Relaxed structures: As14AuTe20

A second Au atom was put on Te sites at different distances from the first, in Au-doped As2Te3. All runs used one cell of 35 atoms, in which the atoms and the lattice relaxed.

As14AuTe20 (R3), relaxed in r2SCAN+rVV10:
{"group": "R3", "cell": {"a": 10.773, "c": 28.86}, "sites": [["As", "3a", 0, 0, 0.4116], ["As", "3a", 0, 0, 0.6108], ["As", "9b", 0.0418, 0.8275, 0.2526], ["As", "9b", 0.0567, 0.8241, 0.0683], ["As", "9b", 0.1157, 0.4288, 0.6076], ["As", "9b", 0.1501, 0.4367, 0.391], ["Au", "3a", 0, 0, 0.1953], ["Te", "3a", 0, 0, 0.0029], ["Te", "3a", 0, 0, 0.7825], ["Te", "9b", 0.0432, 0.8084, 0.6686], ["Te", "9b", 0.0471, 0.8059, 0.4548], ["Te", "9b", 0.0509, 0.8085, 0.8816], ["Te", "9b", 0.1431, 0.4265, 0.2166], ["Te", "9b", 0.1456, 0.4314, 0.9998], ["Te", "9b", 0.1557, 0.4397, 0.7914]]}

As14AuTe20 (R3), relaxed in rVV10:
{"group": "R3", "cell": {"a": 11.058, "c": 28.982}, "sites": [["As", "3a", 0, 0, 0.4097], ["As", "3a", 0, 0, 0.6083], ["As", "9b", 0.0437, 0.8261, 0.2557], ["As", "9b", 0.055, 0.8228, 0.0695], ["As", "9b", 0.1193, 0.4305, 0.6049], ["As", "9b", 0.1517, 0.4356, 0.3919], ["Au", "3a", 0, 0, 0.1988], ["Te", "3a", 0, 0, 0.0024], ["Te", "3a", 0, 0, 0.7842], ["Te", "9b", 0.0427, 0.8091, 0.6682], ["Te", "9b", 0.0478, 0.8078, 0.4554], ["Te", "9b", 0.0487, 0.8066, 0.8803], ["Te", "9b", 0.1424, 0.4257, 0.2146], ["Te", "9b", 0.1443, 0.4298, 0.9991], ["Te", "9b", 0.1556, 0.4402, 0.7927]]}

As14Au2Te19 (P1), close pair, relaxed in r2SCAN+rVV10:
35
Lattice="-8.2611 6.9829 0.0854 -2.0706 -10.4804 -0.1094 4.1232 4.7554 9.458" pbc="T T T"
Te 0.001 -0.037 0.06
Te -8.24 0.064 0.088
Te -6.128 3.537 0.085
As -6.174 -1.096 1.706
As -8.132 2.208 1.708
As -4.187 2.635 1.677
As -3.925 -4.66 1.799
As -2.118 -8.306 1.858
As -1.787 -1.375 2.23
As -6.444 5.734 2.234
Te -2.036 -5.847 3.321
Te -6.152 1.125 3.314
Te -4.086 -2.326 3.351
Te -4.141 4.723 3.414
Te -1.846 1 3.73
Te -6.368 8.058 3.703
Au 0.008 -2.317 3.768
Au -0.02 0.088 5.626
Te -6.426 3.749 5.742
Te -1.905 -3.307 5.77
Te -0.048 -6.861 5.958
Te -4.134 0.028 6.06
Te -4.188 7.079 6.124
Te -2.124 3.627 6.16
As -1.826 -0.986 7.244
As 1.775 -0.853 7.167
As 0.039 -4.416 7.412
As -4.345 9.408 7.667
As -4.087 2.115 7.797
As -0.144 2.537 7.768
As -2.095 5.844 7.77
Te -0.013 -2.194 9.331
Te -2.143 1.215 9.389
Te 2.053 1.261 9.419
Te -0.035 4.686 9.385

As14Au2Te19 (P1), close pair, relaxed in rVV10:
35
Lattice="-8.4721 7.2125 0.0676 -2.1169 -10.8171 -0.0846 4.2253 4.8837 9.4787" pbc="T T T"
Te 0.009 -0.021 0.049
Te -8.436 0.08 0.072
Te -6.286 3.625 0.081
As -6.297 -1.137 1.727
As -8.348 2.291 1.716
As -4.071 -4.825 1.82
As -4.31 2.679 1.787
As -2.195 -8.53 1.919
As -1.859 -1.403 2.185
As -6.661 5.939 2.222
Te -2.1 -6.042 3.373
Te -4.196 -2.412 3.384
Te -6.289 1.185 3.376
Te -4.25 4.89 3.446
Te -1.922 1.052 3.736
Te -6.559 8.324 3.726
Au -0.009 -2.393 3.761
Au -0.001 0.067 5.667
Te -1.922 -3.439 5.767
Te -6.557 3.834 5.757
Te -0.026 -7.102 5.965
Te -4.23 -0.005 6.047
Te -2.192 3.703 6.118
Te -4.286 7.298 6.11
As 1.848 -0.923 7.246
As -1.821 -1.055 7.273
As 0.071 -4.618 7.417
As -4.177 2.204 7.708
As -4.411 9.705 7.667
As -0.141 2.594 7.777
As -2.184 6.024 7.769
Te -0.016 -2.307 9.378
Te -2.195 1.262 9.412
Te -0.046 4.806 9.421
Te 2.108 1.278 9.451

As14Au2Te19 (P1), middle pair, relaxed in r2SCAN+rVV10:
35
Lattice="-8.1541 6.9649 0.0401 -2.1211 -10.5436 -0.0821 4.1463 4.775 9.5736" pbc="T T T"
Te -6.131 -3.53 0.048
Te -2.015 -3.501 0.102
Te -8.207 -0.068 0.065
Te 0.029 0.021 0.097
Te -6.093 3.473 0.076
As -4.107 2.593 1.543
As -4.163 -4.461 1.671
As -6.343 -1.207 1.833
As -6.025 5.823 1.753
As -1.953 -1.396 1.924
As -2.079 -8.378 2.058
As -8.173 2.21 2.181
Te -4.028 4.599 3.332
Te -4.077 -2.405 3.405
Te 0.044 -2.384 3.469
Te -6.055 8.032 3.557
Te -1.877 -6.009 3.746
Te -6.331 0.967 3.774
Te -1.704 0.974 3.865
Au -0.027 -6.94 5.649
Au -0.081 -0.049 5.79
Te -2.075 -3.434 6.143
Te -4.14 0.002 6.163
Te -2.032 3.609 6.192
Te -6.1 3.657 6.21
Te -4.061 7.076 6.152
As 1.77 -0.865 7.238
As 0.255 2.678 7.318
As -4.274 9.504 7.34
As -2.018 -1.09 7.477
As -0.113 -4.453 7.719
As -1.992 5.78 7.854
As -4.252 2.527 7.957
Te 0.097 4.533 9.321
Te -0.005 -2.326 9.445

As14Au2Te19 (P1), middle pair, relaxed in rVV10:
35
Lattice="-8.4036 7.2181 0.0498 -2.1217 -10.8518 -0.0459 4.1964 4.8723 9.5153" pbc="T T T"
Te -2.112 -3.607 0.003
Te -6.275 -3.638 0.051
Te -8.421 -0.054 0.064
Te -6.242 3.569 0.086
Te -8.381 7.187 0.082
As -4.246 2.664 1.649
As -4.267 -4.561 1.736
As -6.502 -1.163 1.849
As -6.21 6.058 1.782
As -2.088 -8.586 2.039
As -2.009 -1.331 1.993
As -8.426 2.354 2.135
Te -4.169 4.806 3.412
Te 0.038 -2.46 3.502
Te -4.189 -2.427 3.465
Te -6.274 8.333 3.559
Te -1.929 -6.213 3.725
Te -6.514 1.06 3.739
Te -1.786 0.982 3.827
Au -0.012 -7.187 5.677
Au -0.064 -0.027 5.818
Te -2.136 -3.585 6.085
Te -4.258 -0.021 6.117
Te -2.12 3.646 6.129
Te -6.331 3.729 6.123
Te -4.241 7.271 6.115
As 1.827 -0.925 7.288
As 0.25 2.703 7.369
As -4.457 9.801 7.367
As -2.103 -1.155 7.485
As -0.082 -4.605 7.697
As -4.376 2.576 7.807
As -2.079 5.951 7.759
Te 0.023 4.702 9.363
Te -0.032 -2.446 9.466

As14Au2Te19 (P1), far pair, relaxed in r2SCAN+rVV10:
35
Lattice="-8.1612 7.217 0.0411 -1.9518 -10.7243 0.0519 3.9513 4.7142 9.5697" pbc="T T T"
Te -4.025 -7.166 0.066
Te -6.066 -3.511 0.123
Te -4.099 0.022 0.073
Te -0.109 0.008 0.13
As -8.406 2.318 1.481
As -2.144 -8.253 1.741
As -4.104 2.175 1.731
As -5.84 6.273 1.929
As -1.75 -1.028 2.056
As -4.009 -4.384 2.456
As -5.758 -1.263 2.538
Te -1.964 -5.875 3.335
Te -6.1 1.194 3.422
Te -2.049 1.308 3.413
Te -4.017 4.9 3.45
Te -8.001 -2.251 3.552
Te 0.037 -1.964 3.84
Au -4.09 -2.419 4.123
Au -0.106 0.055 5.623
Te -4.172 -0.234 5.904
Te -2.245 -3.506 6.06
Te -2.074 3.523 6.164
Te 1.856 3.463 6.212
Te -4.225 7.09 6.21
Te -6.091 3.5 6.281
As -0.12 1.976 7.176
As -2.326 -1.209 7.594
As 2.1 -1.524 7.729
As -3.938 2.342 7.673
As -2.071 6.128 7.746
As -4.394 9.328 7.766
As -0.099 -4.817 8.178
Te -2.051 8.426 9.4
Te -4.209 4.721 9.531
Te 1.906 1.17 9.562

As14Au2Te19 (P1), far pair, relaxed in rVV10:
35
Lattice="-8.3857 7.401 0.0374 -1.9969 -10.988 0.0547 4.0558 4.825 9.5125" pbc="T T T"
Te -6.224 -3.597 0.119
Te -4.188 0.035 0.068
Te -0.106 0.013 0.093
As -8.601 2.38 1.603
As -2.186 -8.465 1.81
As -4.213 2.251 1.772
As -1.882 -1.113 2.018
As -6.057 6.342 2.005
As -4.167 -4.559 2.296
As -5.976 -1.32 2.439
Te -2.051 -6.044 3.404
Te -6.298 1.218 3.436
Te -2.118 1.294 3.456
Te -4.142 4.985 3.508
Te -8.251 -2.329 3.578
Te 0.046 -2.039 3.804
Au -4.175 -2.469 3.965
Au -0.085 0.021 5.691
Te -2.301 -3.548 5.947
Te -4.269 -0.208 5.877
Te -2.104 3.621 6.081
Te 1.922 3.56 6.107
Te -4.31 7.312 6.115
Te -6.238 3.611 6.182
As -0.093 2.053 7.233
As -2.331 -1.203 7.582
As -4.078 2.404 7.55
As -2.127 6.283 7.643
As 2.148 -1.493 7.681
As -4.464 9.632 7.68
As -0.053 -4.96 8.077
Te -2.119 8.628 9.372
Te 1.989 1.198 9.53
Te -4.338 4.901 9.501
Te -0.059 -2.523 9.569
